Relaxed structures: Mg2Zn2SSe3

In Mg2Zn2SSe3, a fraction x of the S atoms was replaced by Te. Every composition used one cell of 16 atoms with 2 of these sites, and the atoms and the lattice relaxed.

Mg2Zn2SSe3 (Cm), relaxed in PBEsol (VASP):
{"group": "Cm", "cell": {"a": 6.971, "b": 4.027, "c": 13.49, "beta": 99.94}, "sites": [["Mg", "2a", 0.0009, 0.5, 0.502], ["Mg", "2a", 0.2454, 0.5, 0.2354], ["S", "2a", 0.1837, 0.5, 0.0513], ["Se", "2a", 0.1918, 0, 0.5748], ["Se", "2a", 0.4367, 0, 0.3093], ["Se", "2a", 0.4389, 0.5, 0.8178], ["Zn", "2a", 0.0004, 0, 0.0014], ["Zn", "2a", 0.2522, 0, 0.7581]]}

Mg2Zn2TeSe3 (Cm), relaxed in PBEsol (VASP):
{"group": "Cm", "cell": {"a": 7.221, "b": 4.172, "c": 13.872, "beta": 100.02}, "sites": [["Mg", "2a", 0.2478, 0, 0.7428], ["Mg", "2a", 0.497, 0, 0.4906], ["Se", "2a", 0.0599, 0.5, 0.679], ["Se", "2a", 0.0654, 0, 0.1962], ["Se", "2a", 0.3096, 0.5, 0.428], ["Te", "2a", 0.3154, 0, 0.9471], ["Zn", "2a", 0.0055, 0, 0.0177], ["Zn", "2a", 0.2495, 0.5, 0.2486]]}
